Relaxed structures: TiMo2Cu

In TiMo2Cu, every Mo atom was replaced by Zr or W. Each began in the structure of TiMo2Cu, and the atoms and the lattice relaxed within its symmetry.

TiMo2Cu (P4mm), relaxed in vdW-DF3-opt2 (Quantum ESPRESSO):
{"group": "P4mm", "cell": {"a": 3.171, "c": 5.827}, "sites": [["Cu", "1b", 0.5, 0.5, 0.2406], ["Mo", "1a", 0, 0, 0.4992], ["Mo", "1b", 0.5, 0.5, 0.7405], ["Ti", "1a", 0, 0, 0.0062]]}

TiMo2Cu (P4mm), relaxed in LAK (VASP):
{"group": "P4mm", "cell": {"a": 3.219, "c": 5.984}, "sites": [["Cu", "1b", 0.5, 0.5, 0.2437], ["Mo", "1a", 0, 0, 0.5008], ["Mo", "1b", 0.5, 0.5, 0.7372], ["Ti", "1a", 0, 0, 0.0048]]}

TiMo2Cu (P4mm), relaxed in LDA (SIESTA):
{"group": "P4mm", "cell": {"a": 3.141, "c": 5.75}, "sites": [["Cu", "1b", 0.5, 0.5, 0.2405], ["Mo", "1a", 0, 0, 0.4977], ["Mo", "1b", 0.5, 0.5, 0.7414], ["Ti", "1a", 0, 0, 0.007]]}

TiZr2Cu (P4mm), relaxed in PBEsol (VASP):
{"group": "P4mm", "cell": {"a": 3.067, "c": 7.672}, "sites": [["Cu", "1b", 0.5, 0.5, 0.2194], ["Ti", "1a", 0, 0, 0.0311], ["Zr", "1a", 0, 0, 0.4665], ["Zr", "1b", 0.5, 0.5, 0.7694]]}

TiZr2Cu (P4mm), relaxed in vdW-DF3-opt2 (Quantum ESPRESSO):
{"group": "P4mm", "cell": {"a": 3.08, "c": 7.696}, "sites": [["Cu", "1b", 0.5, 0.5, 0.2192], ["Ti", "1a", 0, 0, 0.0312], ["Zr", "1a", 0, 0, 0.4667], ["Zr", "1b", 0.5, 0.5, 0.7695]]}

TiZr2Cu (P4mm), relaxed in LAK (VASP):
{"group": "P4mm", "cell": {"a": 3.161, "c": 7.89}, "sites": [["Cu", "1b", 0.5, 0.5, 0.2165], ["Ti", "1a", 0, 0, 0.0336], ["Zr", "1a", 0, 0, 0.4655], ["Zr", "1b", 0.5, 0.5, 0.7709]]}

TiZr2Cu (P4mm), relaxed in LDA (SIESTA):
{"group": "P4mm", "cell": {"a": 3.036, "c": 7.594}, "sites": [["Cu", "1b", 0.5, 0.5, 0.2186], ["Ti", "1a", 0, 0, 0.0322], ["Zr", "1a", 0, 0, 0.4655], ["Zr", "1b", 0.5, 0.5, 0.7702]]}

TiW2Cu (P4mm), relaxed in PBEsol (VASP):
{"group": "P4mm", "cell": {"a": 3.177, "c": 5.827}, "sites": [["Cu", "1b", 0.5, 0.5, 0.2424], ["Ti", "1a", 0, 0, 0.0059], ["W", "1a", 0, 0, 0.4967], ["W", "1b", 0.5, 0.5, 0.7415]]}

TiW2Cu (P4mm), relaxed in vdW-DF3-opt2 (Quantum ESPRESSO):
{"group": "P4mm", "cell": {"a": 3.189, "c": 5.836}, "sites": [["Cu", "1b", 0.5, 0.5, 0.2416], ["Ti", "1a", 0, 0, 0.0065], ["W", "1a", 0, 0, 0.4966], ["W", "1b", 0.5, 0.5, 0.7418]]}

TiW2Cu (P4mm), relaxed in LAK (VASP) (doubtful: the pseudopotential, basis or grid may have caused an error):
{"group": "P4mm", "cell": {"a": 3.212, "c": 5.983}, "sites": [["Cu", "1b", 0.5, 0.5, 0.2443], ["Ti", "1a", 0, 0, 0.0051], ["W", "1a", 0, 0, 0.5013], ["W", "1b", 0.5, 0.5, 0.7357]]}

TiW2Cu (P4mm), relaxed in LDA (SIESTA):
{"group": "P4mm", "cell": {"a": 3.156, "c": 5.767}, "sites": [["Cu", "1b", 0.5, 0.5, 0.2415], ["Ti", "1a", 0, 0, 0.0071], ["W", "1a", 0, 0, 0.4957], ["W", "1b", 0.5, 0.5, 0.7422]]}

TiZr2Cu (P4mm), held on the lattice of TiMo2Cu, relaxed in r2SCAN (VASP):
{"group": "P4mm", "cell": {"a": 3.182, "c": 5.865}, "sites": [["Cu", "1b", 0.5, 0.5, 0.235], ["Ti", "1a", 0, 0, 0.0175], ["Zr", "1a", 0, 0, 0.4735], ["Zr", "1b", 0.5, 0.5, 0.7606]]}

TiZr2Cu (P4mm), held on the lattice of TiMo2Cu, relaxed in PBEsol (VASP):
{"group": "P4mm", "cell": {"a": 3.159, "c": 5.813}, "sites": [["Cu", "1b", 0.5, 0.5, 0.2348], ["Ti", "1a", 0, 0, 0.0156], ["Zr", "1a", 0, 0, 0.4754], ["Zr", "1b", 0.5, 0.5, 0.7606]]}

TiZr2Cu (P4mm), held on the lattice of TiMo2Cu, relaxed in vdW-DF3-opt2 (Quantum ESPRESSO):
{"group": "P4mm", "cell": {"a": 3.171, "c": 5.828}, "sites": [["Cu", "1b", 0.5, 0.5, 0.2349], ["Ti", "1a", 0, 0, 0.0157], ["Zr", "1a", 0, 0, 0.4753], ["Zr", "1b", 0.5, 0.5, 0.7606]]}

TiZr2Cu (P4mm), held on the lattice of TiMo2Cu, relaxed in LAK (VASP):
{"group": "P4mm", "cell": {"a": 3.22, "c": 5.984}, "sites": [["Cu", "1b", 0.5, 0.5, 0.2343], ["Ti", "1a", 0, 0, 0.0197], ["Zr", "1a", 0, 0, 0.4716], ["Zr", "1b", 0.5, 0.5, 0.7608]]}

TiZr2Cu (P4mm), held on the lattice of TiMo2Cu, relaxed in LDA (SIESTA):
{"group": "P4mm", "cell": {"a": 3.141, "c": 5.75}, "sites": [["Cu", "1b", 0.5, 0.5, 0.2352], ["Ti", "1a", 0, 0, 0.0155], ["Zr", "1a", 0, 0, 0.4754], ["Zr", "1b", 0.5, 0.5, 0.7604]]}
